Computed properties of Ti2CdSi (I4/mmm)

This crystal was modelled from Ti2CdSi (Pmmm; itself made from TiGa by substitution) by rearranging the Si and Cd atoms into a pattern of space group I4/mmm.

The geometry is from PBEsol (420 eV cutoff) under symmetry constraints. Values from the machine-learned potential PET-OMAD-S and r2SCAN follow a separate relaxation.

Computing times, on virtual CPUs of a shared Intel Xeon (Granite Rapids) server
Method | k-points | One run
PBEsol | 5×5×5 | 93 s on 1 CPU
r2SCAN | 5×5×5 | 48 s on 1 CPU
PET-OMAD-S | n/a | under 1 s on 1 CPU
One run is the wall time to compute the 16-atom cell from scratch, at fixed geometry with those k-points, plus any analysis of its bands, orbitals and charges, which differs between methods.

The density of states is a broadened average over interpolated bands, and can be 20% or more from the value at the Fermi level itself.

The crystal is tetragonal, I4/mmm (No. 139), with a = 8.014 Å, c = 7.919 Å. Its sites are Si 8i (0, 0.261, 0); Cd 8j (0, 0.244, 1/2); Ti 8f (1/4, 1/4, 1/4), 4e (0, 0, 0.209), 4d (0, 1/2, 1/4).

Formation energy (eV/atom): PBEsol gives −0.308, PET-OMAD-S gives −0.316, r2SCAN gives −0.258
Volume per atom (Å³): PBEsol gives 15.89, PET-OMAD-S gives 15.88, r2SCAN gives 16.28
Bulk modulus (GPa): PET-OMAD-S gives 121
Density of states within 0.4 eV of E_F (states/eV per atom): PBEsol gives 0.76, r2SCAN gives 0.68

It has no band gap in PBEsol, and the states at the Fermi level are mainly Ti d.

At 0 K, PBEsol finds no imaginary vibration at the zone centre. In PBEsol another ordering, of space group Imma, lies 4 meV/atom lower.